La5P4Sb (C2/m)

The starting structure is a calculated one from the Alexandria database (agm006127898).

The geometry is from PBEsol (VASP, 450 eV cutoff) under symmetry constraints. Single-point runs followed with r2SCAN (VASP) and MS1 (VASP). Values from the machine-learned potential PET-OMat-S follow a separate relaxation.

Computing times, on virtual CPUs of a shared Intel Xeon server
Method | k-points | One run
PBEsol (VASP) | 8×8×8 | 3.8 min on 16 CPUs
r2SCAN (VASP) | 8×8×8 | 40 min on 8 CPUs
MS1 (VASP) | 8×8×8 | 8.3 min on 8 CPUs
PET-OMat-S | n/a | under 1 s on 1 CPU
One run is the wall time to compute the 10-atom cell from scratch, at fixed geometry with those k-points, plus any analysis of its bands, orbitals and charges, which differs between methods.

The formation energy's elemental references include orthorhombic P. MS1 is a meta-GGA “made simple”, with one fitted parameter. The density of states is a broadened average over interpolated bands, and can be 20% or more from the value at the Fermi level itself. A review of the runs doubts the density of states from PBEsol (VASP), as the average over energy may be far from the value at the Fermi level itself, and can even change the other way.

Formation energy (eV/atom): PBEsol gives −1.475, PET-OMat-S gives −1.503
Volume per atom (Å³): PBEsol gives 27.95, PET-OMat-S gives 29.06
Bulk modulus (GPa): PET-OMat-S gives 65
Density of states at E_F (states/eV per atom): PBEsol gives 0.17, r2SCAN gives 0.10, MS1 gives 0.11

It has no band gap in PBEsol, and the states at the Fermi level are mainly P p, La d and Sb p.

At 0 K, PET-OMat-S finds no imaginary vibration in a supercell of 80 atoms.

data_La5P4Sb
_symmetry_space_group_name_H-M 'C2/m'
_symmetry_Int_Tables_number 12
_cell_length_a 14.248
_cell_length_b 4.276
_cell_length_c 10.554
_cell_angle_alpha 90
_cell_angle_beta 119.61
_cell_angle_gamma 90
loop_
_atom_site_label
_atom_site_fract_x
_atom_site_fract_y
_atom_site_fract_z
P1 0.202 0 0.2953
P2 0.4023 0 0.1005
Sb1 0 0 0.5
La1 0 0 0
La2 0.7953 0 0.1883
La3 0.608 0 0.3912